Computed properties of Sr2Li2MgO2Se2 (I4/mmm)

Sr2Li2MgO2Se2 was modelled from Sr2Cu2ZnO2Se2 (I4/mmm) by replacing Zn by Mg, then replacing Cu by Li.

The geometry is from r2SCAN (our DFT code, 500 eV cutoff) under symmetry constraints. Single-point runs followed with the hybrid HSE06 (our DFT code). Values from PBEsol (our DFT code) follow a separate relaxation.

Computing times, on virtual CPUs of a shared AMD EPYC server
Method | k-points | One run
r2SCAN (our DFT code) | 7×7×7 | 48 s on 1 CPU
PBEsol (our DFT code) | 7×7×7 | 32 s on 1 CPU
MN15 (VASP) | 4×4×4 | not given
HSE06 (our DFT code) | 4×4×4 | 40 s on 2 CPUs
One run is the wall time to compute the 9-atom cell from scratch, at fixed geometry with those k-points, plus any analysis of its bands, orbitals and charges, which differs between methods.

data_Sr2Li2MgO2Se2
_symmetry_space_group_name_H-M 'I4/mmm'
_symmetry_Int_Tables_number 139
_cell_length_a 4.088
_cell_length_b 4.088
_cell_length_c 18.771
_cell_angle_alpha 90
_cell_angle_beta 90
_cell_angle_gamma 90
loop_
_atom_site_label
_atom_site_fract_x
_atom_site_fract_y
_atom_site_fract_z
O1 0 0.5 0
Li1 0 0.5 0.25
Mg1 0 0 0
Se1 0 0 0.1683
Sr1 0 0 0.415

Sr has 4 O at 2.59 Å; Mg has 4 O at 2.04 Å.

Property | r2SCAN | HSE06 | PBEsol
Band gap (eV) | 3.49 | 3.94 | 2.82
Formation energy (eV/atom) | −2.297 | n/a | −2.105
Volume per atom (Å³) | 17.43 | n/a | 17.03
Mean static permittivity | 12.0 | n/a | 12.8
Bulk modulus (GPa) | n/a | n/a | 61
Harmonic-mean electron mass (m_e) | 0.426 | n/a | 0.394

In r2SCAN the gap is indirect; the valence edge is mainly Se p and O p. AK13 in the program VASP disagrees on the harmonic-mean electron mass, giving 0.615 m_e. MN15 typically makes a semiconductor's gap 1.1 eV too wide. The hybrid MN15 in the program VASP disagrees on the band gap, giving 5.17 eV.

At 0 K, r2SCAN finds no imaginary vibration at the zone centre.